Tetragonal RhNi3 from first principles

The starting structure is a calculated one from the Alexandria database (agm001280714).

VASP relaxed the cell in PBEsol, with PBE PAW potentials (Ni, Rh_pv), a 500 eV cutoff, Gaussian smearing of 0.1 eV. That geometry also served for r2SCAN (VASP) and MS0 (VASP). A copy was also relaxed with the machine-learned potential PET-OMat-S.

Computing times, on virtual CPUs of a shared Intel Xeon server
Method | k-points | One run
PBEsol (VASP) | 13×13×13 | not given
r2SCAN (VASP) | 13×13×13 | not given
MS0 (VASP) | 13×13×13 | not given
RPA@PBEsol (VASP) | n/a | not given
PET-OMat-S | n/a | under 1 s on 1 CPU
PBEsol+DMFT (w2dynamics) | 10×10×10 | 10 min on 8 CPUs
One run is the wall time to compute the 4-atom cell from scratch, at fixed geometry with those k-points, plus any analysis of its bands, orbitals and charges, which differs between methods. The RPA's time for a cell covers about twenty starts of its program, on the primitive cell and several k-meshes, which count as one run. DMFT's k-points and times are for primitive cells, which can have fewer atoms, and one run covers its bands and all the iterations of its loop.

MS0 is the first meta-GGA “made simple”. The density of states is a broadened average over interpolated bands, and can be 20% or more from the value at the Fermi level itself. Bulk RhNi3 was computed with parallel spins. At its relaxed geometry under PBEsol, the lower of two antiparallel starts ends about 20 meV per magnetic atom higher, and no other order was tried.

The crystal is tetragonal (I4/mmm). Its primitive cell in POSCAR format:
RhNi3
1.0
-1.7744 1.7744 3.5875
1.7744 -1.7744 3.5875
1.7744 1.7744 -3.5875
Ni Rh
3 1
Direct
0 0 0
0.75 0.25 0.5
0.25 0.75 0.5
0.5 0.5 0

Property | Method and value
Formation energy (eV/atom) | PBEsol gives 0.025, PET-OMat-S gives 0.018
Spin moment per atom (μB) | PBEsol gives 0.67, r2SCAN gives 0.80, MS0 gives 0.83
Volume per atom (Å³) | PBEsol gives 11.30, PET-OMat-S gives 11.74
Bulk modulus (GPa) | PET-OMat-S gives 200
Density of states within 0.4 eV of E_F (states/eV per atom) | PBEsol gives 1.57, r2SCAN gives 1.07, MS0 gives 0.89

It has no band gap in PBEsol, and the states at the Fermi level are mainly Ni d and Rh d. Dynamical mean-field theory (PBEsol+DMFT in w2dynamics; U = 8.5 eV and J = 0.93 eV on Ni d; U = 4.5 eV and J = 0.67 eV on Rh d) describes the paramagnet at 600 K. Such results depend on U and J. The paramagnet is a Fermi liquid. It has a mass enhancement of 1.8 and no large unscreened d moment.

At 0 K, PET-OMat-S finds no imaginary vibration in a supercell of 32 atoms. In PBEsol it is unstable against its elements. The RPA's numerical error is about 5 meV per atom in a crystal with a clear gap and 15 in one without (40 in a magnetic metal), or at times three times that, so it doesn't resolve smaller differences. Its formation energies count from magnetic elements whose own energies can be 0.1 to 0.2 eV per atom off. In RPA@PBEsol (VASP), at the PBEsol geometry and so with some strain energy, this crystal's formation energy from the elements is 0.010 eV/atom.